Zr2Cr6Fe11 (R-3m)

The starting structure is that of Dy2Fe17 (R-3m), with the Fe on one of its sites replaced by Cr, and Dy replaced by Zr.

VASP relaxed the atoms and the lattice in PBE, with PBE PAW potentials (Cr_pv, Fe_pv, Zr_sv), a 520 eV cutoff, Gaussian smearing of 0.1 eV and 4×4×4 k-points along the computed cell's own vectors. The spins are collinear and spin–orbit coupling is left out, so no moment has an orbital part. An atom's moment is the part within a sphere round it, so the atoms' moments needn't add up to the cell's. In a test, such moments on V to Ni lay typically 0.2 to 0.4 μB from measured ordered moments. In a test, a search of spin orders like the one below ended with antiparallel spins for three in four known antiferromagnets, and with parallel ones for seven in eight ferromagnets.

Computing times, on virtual CPUs of a shared Intel Xeon server
Method | k-points | Work | Runs | Total CPU time
PBE (VASP) | 4×4×4 | 1 cell of 19 atoms, relaxed | 5 | 14 h
A total includes any relaxation, mostly from another method's geometry, and further runs for band edges, spin states, other properties or references, whose cells and meshes can differ.

The PBE formation energy is against the pure elements, each relaxed by the same method, and has no fitted corrections. In a test on known compounds, such values lay typically 0.05 eV per atom from measured enthalpies, and over 0.18 in one case of ten.

Property | Method and value
Net spin moment of the 19-atom cell | PBE gives 16.32 μB
Formation energy | PBE gives 0.044 eV/atom
Volume | PBE gives 12.57 Å³ per atom

In PBE the state given has antiparallel spins that don't cancel, and no gap or one of under 0.1 eV. Its spins started with sizes of 3 μB on Cr and 3 μB on Fe. The crystal was first relaxed from a start with parallel spins, and two other patterns of signs were then tried at that geometry. The first state is the one given. The nearest other had antiparallel spins that don't cancel, with a net moment of 0.82 μB for this cell, and lay 96 meV per atom of Fe above it. An order that wasn't tried may lie lower. The relaxation kept the symmetry of the atoms and their starting spins. Any distortions of under 0.02 Å were then averaged out.

As the formation energy is positive, the crystal is unstable against its elements in this method.

The crystal is trigonal, R-3m (No. 166, hexagonal axes), with a = 8.145 Å, c = 12.471 Å. These and the sites are of the conventional cell, and the computed one has 19 atoms.

Element | Site | Position | Spin moment in PBE (μB)
Cr | 18h | 0.0013, 0.5006, 0.1609 | −0.27
Fe | 6c | 0, 0, 0.0923 | 1.93
Fe | 9d | 0, 1/2, 1/2 | 1.09
Fe | 18f | 0, 0.3062, 0 | 1.91
Zr | 6c | 0, 0, 0.3425 | −0.11